Relaxed structures: Sr2PbTi3O9

Hydrostatic pressure was applied to Sr2PbTi3O9. The atoms and the lattice relaxed at each pressure.

Sr2PbTi3O9 (P4/mmm), at 4 GPa, relaxed in r2SCAN (VASP):
{"group": "P4/mmm", "cell": {"a": 3.895, "c": 11.693}, "sites": [["O", "1c", 0.5, 0.5, 0], ["O", "2e", 0, 0.5, 0.5], ["O", "2h", 0.5, 0.5, 0.334], ["O", "4i", 0, 0.5, 0.1703], ["Pb", "1a", 0, 0, 0], ["Sr", "2g", 0, 0, 0.3341], ["Ti", "1d", 0.5, 0.5, 0.5], ["Ti", "2h", 0.5, 0.5, 0.1681]]}

Sr2PbTi3O9 (P4/mmm), at 8 GPa, relaxed in r2SCAN (VASP):
{"group": "P4/mmm", "cell": {"a": 3.871, "c": 11.62}, "sites": [["O", "1c", 0.5, 0.5, 0], ["O", "2e", 0, 0.5, 0.5], ["O", "2h", 0.5, 0.5, 0.334], ["O", "4i", 0, 0.5, 0.1703], ["Pb", "1a", 0, 0, 0], ["Sr", "2g", 0, 0, 0.3342], ["Ti", "1d", 0.5, 0.5, 0.5], ["Ti", "2h", 0.5, 0.5, 0.168]]}

Sr2PbTi3O9 (P4/mmm), at 8 GPa, relaxed in PBE (VASP):
{"group": "P4/mmm", "cell": {"a": 3.894, "c": 11.689}, "sites": [["O", "1c", 0.5, 0.5, 0], ["O", "2e", 0, 0.5, 0.5], ["O", "2h", 0.5, 0.5, 0.334], ["O", "4i", 0, 0.5, 0.1706], ["Pb", "1a", 0, 0, 0], ["Sr", "2g", 0, 0, 0.3342], ["Ti", "1d", 0.5, 0.5, 0.5], ["Ti", "2h", 0.5, 0.5, 0.1682]]}

Sr2PbTi3O9 (P4/mmm), at 16 GPa, relaxed in r2SCAN (VASP):
{"group": "P4/mmm", "cell": {"a": 3.828, "c": 11.492}, "sites": [["O", "1c", 0.5, 0.5, 0], ["O", "2e", 0, 0.5, 0.5], ["O", "2h", 0.5, 0.5, 0.334], ["O", "4i", 0, 0.5, 0.1705], ["Pb", "1a", 0, 0, 0], ["Sr", "2g", 0, 0, 0.3343], ["Ti", "1d", 0.5, 0.5, 0.5], ["Ti", "2h", 0.5, 0.5, 0.168]]}

Sr2PbTi3O9 (P4/mmm), at 16 GPa, relaxed in PBE (VASP):
{"group": "P4/mmm", "cell": {"a": 3.847, "c": 11.548}, "sites": [["O", "1c", 0.5, 0.5, 0], ["O", "2e", 0, 0.5, 0.5], ["O", "2h", 0.5, 0.5, 0.334], ["O", "4i", 0, 0.5, 0.1707], ["Pb", "1a", 0, 0, 0], ["Sr", "2g", 0, 0, 0.3343], ["Ti", "1d", 0.5, 0.5, 0.5], ["Ti", "2h", 0.5, 0.5, 0.1681]]}
